Relaxed structures: Ti2CSi

Biaxial strain was applied to Ti2CSi in the (0001) plane. Positive strain is tensile. Indices refer to the conventional cell of the ordered crystal (P63/mmc). The atoms and the rest of the lattice relaxed, so that the only stress is the imposed one.

Ti2CSi (P63/mmc), relaxed in optB86b-vdW (VASP):
{"group": "P6_3/mmc", "cell": {"a": 3.042, "c": 12.79}, "sites": [["C", "2a", 0, 0, 0], ["Si", "2c", "1/3", "2/3", 0.25], ["Ti", "4f", "1/3", "2/3", 0.592]]}

Ti2CSi (P63/mmc), relaxed in mBEEF (VASP):
{"group": "P6_3/mmc", "cell": {"a": 3.036, "c": 12.741}, "sites": [["C", "2a", 0, 0, 0], ["Si", "2c", "1/3", "2/3", 0.25], ["Ti", "4f", "1/3", "2/3", 0.5918]]}

Ti2CSi (P63/mmc), relaxed in HISS (our DFT code):
{"group": "P6_3/mmc", "cell": {"a": 3.015, "c": 12.705}, "sites": [["C", "2a", 0, 0, 0], ["Si", "2c", "1/3", "2/3", 0.25], ["Ti", "4f", "1/3", "2/3", 0.5912]]}

Ti2CSi (P63/mmc), +0.5% biaxial strain in the (0001) plane, relaxed in r2SCAN (our DFT code):
{"group": "P6_3/mmc", "cell": {"a": 3.063, "c": 12.751}, "sites": [["C", "2a", 0, 0, 0], ["Si", "2c", "1/3", "2/3", 0.25], ["Ti", "4f", "1/3", "2/3", 0.5918]]}

Ti2CSi (P63/mmc), +0.5% biaxial strain in the (0001) plane, relaxed in PBEsol (our DFT code):
{"group": "P6_3/mmc", "cell": {"a": 3.034, "c": 12.712}, "sites": [["C", "2a", 0, 0, 0], ["Si", "2c", "1/3", "2/3", 0.25], ["Ti", "4f", "1/3", "2/3", 0.5917]]}

Ti2CSi (P63/mmc), +0.5% biaxial strain in the (0001) plane, relaxed in optB86b-vdW (VASP):
{"group": "P6_3/mmc", "cell": {"a": 3.058, "c": 12.749}, "sites": [["C", "2a", 0, 0, 0], ["Si", "2c", "1/3", "2/3", 0.25], ["Ti", "4f", "1/3", "2/3", 0.5919]]}

Ti2CSi (P63/mmc), +0.5% biaxial strain in the (0001) plane, relaxed in mBEEF (VASP):
{"group": "P6_3/mmc", "cell": {"a": 3.051, "c": 12.703}, "sites": [["C", "2a", 0, 0, 0], ["Si", "2c", "1/3", "2/3", 0.25], ["Ti", "4f", "1/3", "2/3", 0.5918]]}

Ti2CSi (P63/mmc), +0.5% biaxial strain in the (0001) plane, relaxed in SCAN (VASP):
{"group": "P6_3/mmc", "cell": {"a": 3.061, "c": 12.732}, "sites": [["C", "2a", 0, 0, 0], ["Si", "2c", "1/3", "2/3", 0.25], ["Ti", "4f", "1/3", "2/3", 0.5918]]}

Ti2CSi (P63/mmc), +0.5% biaxial strain in the (0001) plane, relaxed in HSE06 (our DFT code):
{"group": "P6_3/mmc", "cell": {"a": 3.043, "c": 12.721}, "sites": [["C", "2a", 0, 0, 0], ["Si", "2c", "1/3", "2/3", 0.25], ["Ti", "4f", "1/3", "2/3", 0.5912]]}

Ti2CSi (P63/mmc), +0.5% biaxial strain in the (0001) plane, relaxed in HISS (our DFT code):
{"group": "P6_3/mmc", "cell": {"a": 3.03, "c": 12.671}, "sites": [["C", "2a", 0, 0, 0], ["Si", "2c", "1/3", "2/3", 0.25], ["Ti", "4f", "1/3", "2/3", 0.5912]]}

Ti2CSi (P63/mmc), +1% biaxial strain in the (0001) plane, relaxed in r2SCAN (our DFT code):
{"group": "P6_3/mmc", "cell": {"a": 3.078, "c": 12.713}, "sites": [["C", "2a", 0, 0, 0], ["Si", "2c", "1/3", "2/3", 0.25], ["Ti", "4f", "1/3", "2/3", 0.5918]]}

Ti2CSi (P63/mmc), +1% biaxial strain in the (0001) plane, relaxed in PBEsol (our DFT code):
{"group": "P6_3/mmc", "cell": {"a": 3.049, "c": 12.672}, "sites": [["C", "2a", 0, 0, 0], ["Si", "2c", "1/3", "2/3", 0.25], ["Ti", "4f", "1/3", "2/3", 0.5917]]}

Ti2CSi (P63/mmc), +1% biaxial strain in the (0001) plane, relaxed in optB86b-vdW (VASP):
{"group": "P6_3/mmc", "cell": {"a": 3.073, "c": 12.709}, "sites": [["C", "2a", 0, 0, 0], ["Si", "2c", "1/3", "2/3", 0.25], ["Ti", "4f", "1/3", "2/3", 0.5918]]}

Ti2CSi (P63/mmc), +1% biaxial strain in the (0001) plane, relaxed in mBEEF (VASP):
{"group": "P6_3/mmc", "cell": {"a": 3.066, "c": 12.665}, "sites": [["C", "2a", 0, 0, 0], ["Si", "2c", "1/3", "2/3", 0.25], ["Ti", "4f", "1/3", "2/3", 0.5918]]}

Ti2CSi (P63/mmc), +1% biaxial strain in the (0001) plane, relaxed in SCAN (VASP):
{"group": "P6_3/mmc", "cell": {"a": 3.077, "c": 12.692}, "sites": [["C", "2a", 0, 0, 0], ["Si", "2c", "1/3", "2/3", 0.25], ["Ti", "4f", "1/3", "2/3", 0.5917]]}

Ti2CSi (P63/mmc), +1% biaxial strain in the (0001) plane, relaxed in HSE06 (our DFT code):
{"group": "P6_3/mmc", "cell": {"a": 3.058, "c": 12.687}, "sites": [["C", "2a", 0, 0, 0], ["Si", "2c", "1/3", "2/3", 0.25], ["Ti", "4f", "1/3", "2/3", 0.5911]]}

Ti2CSi (P63/mmc), +1% biaxial strain in the (0001) plane, relaxed in HISS (our DFT code):
{"group": "P6_3/mmc", "cell": {"a": 3.045, "c": 12.638}, "sites": [["C", "2a", 0, 0, 0], ["Si", "2c", "1/3", "2/3", 0.25], ["Ti", "4f", "1/3", "2/3", 0.5911]]}

Ti2CSi (P63/mmc), +1.5% biaxial strain in the (0001) plane, relaxed in r2SCAN (our DFT code):
{"group": "P6_3/mmc", "cell": {"a": 3.093, "c": 12.676}, "sites": [["C", "2a", 0, 0, 0], ["Si", "2c", "1/3", "2/3", 0.25], ["Ti", "4f", "1/3", "2/3", 0.5917]]}

Ti2CSi (P63/mmc), +1.5% biaxial strain in the (0001) plane, relaxed in PBEsol (our DFT code):
{"group": "P6_3/mmc", "cell": {"a": 3.064, "c": 12.632}, "sites": [["C", "2a", 0, 0, 0], ["Si", "2c", "1/3", "2/3", 0.25], ["Ti", "4f", "1/3", "2/3", 0.5916]]}

Ti2CSi (P63/mmc), +1.5% biaxial strain in the (0001) plane, relaxed in optB86b-vdW (VASP):
{"group": "P6_3/mmc", "cell": {"a": 3.088, "c": 12.669}, "sites": [["C", "2a", 0, 0, 0], ["Si", "2c", "1/3", "2/3", 0.25], ["Ti", "4f", "1/3", "2/3", 0.5918]]}

Ti2CSi (P63/mmc), +1.5% biaxial strain in the (0001) plane, relaxed in mBEEF (VASP):
{"group": "P6_3/mmc", "cell": {"a": 3.081, "c": 12.61}, "sites": [["C", "2a", 0, 0, 0], ["Si", "2c", "1/3", "2/3", 0.25], ["Ti", "4f", "1/3", "2/3", 0.5922]]}

Ti2CSi (P63/mmc), +1.5% biaxial strain in the (0001) plane, relaxed in SCAN (VASP):
{"group": "P6_3/mmc", "cell": {"a": 3.092, "c": 12.651}, "sites": [["C", "2a", 0, 0, 0], ["Si", "2c", "1/3", "2/3", 0.25], ["Ti", "4f", "1/3", "2/3", 0.5917]]}

Ti2CSi (P63/mmc), +1.5% biaxial strain in the (0001) plane, relaxed in HSE06 (our DFT code):
{"group": "P6_3/mmc", "cell": {"a": 3.073, "c": 12.653}, "sites": [["C", "2a", 0, 0, 0], ["Si", "2c", "1/3", "2/3", 0.25], ["Ti", "4f", "1/3", "2/3", 0.591]]}

Ti2CSi (P63/mmc), +1.5% biaxial strain in the (0001) plane, relaxed in HISS (our DFT code):
{"group": "P6_3/mmc", "cell": {"a": 3.06, "c": 12.603}, "sites": [["C", "2a", 0, 0, 0], ["Si", "2c", "1/3", "2/3", 0.25], ["Ti", "4f", "1/3", "2/3", 0.5911]]}

Ti2CSi (P63/mmc), +1.5% biaxial strain in the (0001) plane, other dimensions held, relaxed in r2SCAN (our DFT code):
{"group": "P6_3/mmc", "cell": {"a": 3.093, "c": 12.789}, "sites": [["C", "2a", 0, 0, 0], ["Si", "2c", "1/3", "2/3", 0.25], ["Ti", "4f", "1/3", "2/3", 0.5913]]}

Ti2CSi (P63/mmc), +1.5% biaxial strain in the (0001) plane, other dimensions held, relaxed in PBEsol (our DFT code):
{"group": "P6_3/mmc", "cell": {"a": 3.064, "c": 12.753}, "sites": [["C", "2a", 0, 0, 0], ["Si", "2c", "1/3", "2/3", 0.25], ["Ti", "4f", "1/3", "2/3", 0.5912]]}

Ti2CSi (P63/mmc), +1.5% biaxial strain in the (0001) plane, other dimensions held, relaxed in optB86b-vdW (VASP):
{"group": "P6_3/mmc", "cell": {"a": 3.088, "c": 12.79}, "sites": [["C", "2a", 0, 0, 0], ["Si", "2c", "1/3", "2/3", 0.25], ["Ti", "4f", "1/3", "2/3", 0.5914]]}

Ti2CSi (P63/mmc), +1.5% biaxial strain in the (0001) plane, other dimensions held, relaxed in mBEEF (VASP):
{"group": "P6_3/mmc", "cell": {"a": 3.081, "c": 12.743}, "sites": [["C", "2a", 0, 0, 0], ["Si", "2c", "1/3", "2/3", 0.25], ["Ti", "4f", "1/3", "2/3", 0.5913]]}

Ti2CSi (P63/mmc), +1.5% biaxial strain in the (0001) plane, other dimensions held, relaxed in SCAN (VASP):
{"group": "P6_3/mmc", "cell": {"a": 3.092, "c": 12.771}, "sites": [["C", "2a", 0, 0, 0], ["Si", "2c", "1/3", "2/3", 0.25], ["Ti", "4f", "1/3", "2/3", 0.5912]]}

Ti2CSi (P63/mmc), +1.5% biaxial strain in the (0001) plane, other dimensions held, relaxed in HSE06 (our DFT code):
{"group": "P6_3/mmc", "cell": {"a": 3.073, "c": 12.756}, "sites": [["C", "2a", 0, 0, 0], ["Si", "2c", "1/3", "2/3", 0.25], ["Ti", "4f", "1/3", "2/3", 0.5907]]}

Ti2CSi (P63/mmc), +1.5% biaxial strain in the (0001) plane, other dimensions held, relaxed in HISS (our DFT code):
{"group": "P6_3/mmc", "cell": {"a": 3.06, "c": 12.705}, "sites": [["C", "2a", 0, 0, 0], ["Si", "2c", "1/3", "2/3", 0.25], ["Ti", "4f", "1/3", "2/3", 0.5907]]}
